Relaxed structures: AlAs

Biaxial strain was applied to AlAs in the (001) plane. Positive strain is tensile. The atoms and the rest of the lattice relaxed, so that the only stress is the imposed one.

AlAs (F-43m), +0.75% biaxial strain in the (001) plane, relaxed in PBEsol (VASP):
{"group": "I-4m2", "cell": {"a": 4.047, "c": 5.638}, "sites": [["Al", "2a", 0, 0, 0], ["As", "2d", 0, 0.5, 0.75]]}

AlAs (F-43m), +1.5% biaxial strain in the (001) plane, relaxed in PBEsol (VASP):
{"group": "I-4m2", "cell": {"a": 4.077, "c": 5.593}, "sites": [["Al", "2a", 0, 0, 0], ["As", "2c", 0, 0.5, 0.25]]}

AlAs (F-43m), +2.25% biaxial strain in the (001) plane, relaxed in PBEsol (VASP):
{"group": "I-4m2", "cell": {"a": 4.108, "c": 5.548}, "sites": [["Al", "2a", 0, 0, 0], ["As", "2d", 0, 0.5, 0.75]]}

AlAs (F-43m), +2.25% biaxial strain in the (001) plane, other dimensions held, relaxed in PBEsol (VASP):
{"group": "I-4m2", "cell": {"a": 4.108, "c": 5.681}, "sites": [["Al", "2a", 0, 0, 0], ["As", "2d", 0, 0.5, 0.75]]}
